Relaxed structures: CuPbAsS3

In CuPbAsS3, one S atom in 12 (site 3 of 4) was replaced by P or Cl. All runs used one cell of 24 atoms, in which the atoms and the lattice relaxed.

CuPbAsS3 (Pmn21), relaxed in r2SCAN+rVV10:
{"group": "Pmn2_1", "cell": {"a": 7.598, "b": 8.055, "c": 8.774}, "sites": [["As", "2a", 0, 0.002, 0.4685], ["As", "2a", 0, 0.5652, 0.8828], ["Cu", "4b", 0.2406, 0.2244, 0.7352], ["Pb", "2a", 0, 0.0559, 0], ["Pb", "2a", 0, 0.4193, 0.3061], ["S", "2a", 0, 0.2507, 0.5886], ["S", "2a", 0, 0.7205, 0.1029], ["S", "4b", 0.2252, 0.0541, 0.3031], ["S", "4b", 0.2295, 0.3946, 0.9464]]}

P substituting for S (site 3 of 4) in CuPbAsS3 (Pmn21), 1 in 12, relaxed in r2SCAN:
24
Lattice="7.5205 0.0134 -0.0017 0.0132 8.1289 0.0409 -0.0018 0.0454 9.0912" pbc="T T T"
Pb 0.072 0.399 0.194
S 3.769 6.108 0.784
S 7.523 5.815 0.968
Cu 5.559 6.26 2.134
Cu 1.959 6.367 2.122
S 5.766 0.346 2.815
P 1.734 0.439 2.761
Pb 0.069 3.283 2.862
As 3.787 3.511 3.509
S 2.044 4.91 3.964
S 5.506 4.906 4.006
As 0.04 8.083 4.27
Pb 3.715 7.779 4.595
S 7.486 2.001 5.332
S 3.757 2.338 5.515
Cu 1.776 1.912 6.645
Cu 5.711 1.915 6.689
Pb 3.771 4.848 7.361
S 5.498 7.838 7.444
S 2.055 7.848 7.455
As 7.497 4.71 8.048
S 1.717 3.295 8.503
S 5.781 3.294 8.539
As 3.786 0.076 8.841

P substituting for S (site 3 of 4) in CuPbAsS3 (Pmn21), 1 in 12, relaxed in PBEsol:
24
Lattice="7.4589 0.0258 -0.0047 0.0269 7.9361 0.0393 -0.0054 0.0436 8.8737" pbc="T T T"
Pb 0.066 0.458 0.142
S 3.747 5.903 0.795
S 7.469 5.702 0.977
Cu 5.528 6.159 2.103
Cu 1.943 6.259 2.076
P 1.757 0.55 2.643
S 5.726 0.436 2.696
Pb 0.062 3.221 2.743
As 3.742 3.452 3.411
S 2.001 4.848 3.926
S 5.463 4.842 3.979
As 0.083 7.91 4.144
Pb 3.721 7.534 4.464
S 7.422 2.01 5.23
S 3.72 2.273 5.408
Cu 1.766 1.83 6.512
Cu 5.654 1.843 6.552
Pb 3.752 4.729 7.11
S 2.036 7.562 7.214
S 5.467 7.566 7.208
As 7.443 4.592 7.843
S 1.731 3.182 8.361
S 5.725 3.189 8.395
As 3.766 7.983 8.658

P substituting for S (site 3 of 4) in CuPbAsS3 (Pmn21), 1 in 12, relaxed in r2SCAN+rVV10:
24
Lattice="7.4804 0.0098 -0.0004 0.0095 8.0506 0.0403 -0.0003 0.0451 8.9297" pbc="T T T"
Pb 0.067 0.444 0.17
S 3.744 6.011 0.783
S 7.479 5.776 0.95
Cu 5.531 6.212 2.113
Cu 1.939 6.318 2.096
S 5.729 0.393 2.74
P 1.74 0.488 2.689
Pb 0.069 3.266 2.764
As 3.768 3.493 3.433
S 2.02 4.873 3.943
S 5.49 4.87 3.988
As 0.04 8.026 4.188
Pb 3.694 7.659 4.507
S 7.444 2.012 5.251
S 3.737 2.298 5.419
Cu 1.773 1.879 6.544
Cu 5.674 1.879 6.59
Pb 3.756 4.79 7.178
S 2.03 7.715 7.287
S 5.472 7.704 7.279
As 7.458 4.64 7.893
S 5.736 3.247 8.44
S 1.723 3.252 8.404
As 3.763 0.049 8.674

Cl substituting for S (site 3 of 4) in CuPbAsS3 (Pmn21), 1 in 12, spin-polarized, relaxed in r2SCAN:
24
Lattice="7.6158 0.0097 -0.0651 0.0112 8.0969 -0.0113 -0.0738 -0.0073 9.0746" pbc="T T T"
Pb 0 0.413 0.043
S 3.855 6.102 0.747
S 7.598 5.843 0.869
Cu 1.996 5.823 1.921
Cu 5.644 6.228 2.114
Cl 2.029 0.781 2.4
S 5.909 0.351 2.783
Pb 7.562 3.297 2.828
As 3.822 3.514 3.471
S 2.042 4.872 3.951
S 5.539 4.918 4.003
Pb 3.707 7.778 4.373
As 7.283 7.955 4.486
S 7.558 1.943 5.286
S 3.758 2.275 5.426
Cu 1.787 1.844 6.645
Cu 5.715 1.847 6.621
Pb 3.758 4.782 7.332
S 5.422 7.711 7.292
S 2.032 7.747 7.362
As 7.548 4.646 7.946
S 5.827 3.236 8.452
S 1.681 3.253 8.471
As 3.751 0.047 8.802

Cl substituting for S (site 3 of 4) in CuPbAsS3 (Pmn21), 1 in 12, spin-polarized, relaxed in PBEsol:
24
Lattice="7.5672 0.0023 -0.053 0.0034 7.8455 -0.0431 -0.0607 -0.043 8.8686" pbc="T T T"
Pb 0.025 0.493 0.029
S 3.772 5.843 0.753
S -0.002 5.665 0.95
Cu 1.959 5.944 2.042
Cu 5.589 6.081 2.018
Cl 1.963 0.587 2.398
S 5.828 0.518 2.505
Pb -0.003 3.221 2.707
As 3.76 3.39 3.356
S 5.532 4.765 3.885
S 2.031 4.78 3.961
As 7.031 7.716 4.251
Pb 3.866 7.347 4.396
S 7.53 1.907 5.143
S 3.749 2.174 5.316
Cu 5.709 1.691 6.441
Cu 1.785 1.692 6.459
Pb 3.731 4.578 7.098
S 5.425 7.348 7.132
S 2.059 7.353 7.076
As -0.043 4.453 7.82
S 5.802 3.043 8.302
S 1.702 3.056 8.306
As 3.714 -0.016 8.63

Cl substituting for S (site 3 of 4) in CuPbAsS3 (Pmn21), 1 in 12, spin-polarized, relaxed in r2SCAN+rVV10:
24
Lattice="7.6038 0.0176 -0.0555 0.0196 8.0049 -0.0279 -0.0641 -0.0262 8.8588" pbc="T T T"
Pb 7.603 0.481 -0.044
S 3.837 6.026 0.752
S 7.59 5.814 0.852
Cu 1.976 5.815 1.925
Cu 5.645 6.168 2.068
Cl 2.02 0.799 2.319
S 5.901 0.413 2.669
Pb 7.558 3.277 2.71
As 3.815 3.486 3.369
S 2.032 4.817 3.929
S 5.539 4.87 3.958
Pb 3.729 7.611 4.263
As 7.291 7.86 4.327
S -0.032 1.913 5.224
S 3.776 2.223 5.298
Cu 1.815 1.797 6.491
Cu 5.727 1.806 6.478
Pb 3.755 4.701 7.112
S 2.051 7.581 7.123
S 5.433 7.553 7.061
As 7.547 4.567 7.743
S 1.696 3.189 8.323
S 5.82 3.184 8.312
As 3.752 0.023 8.578
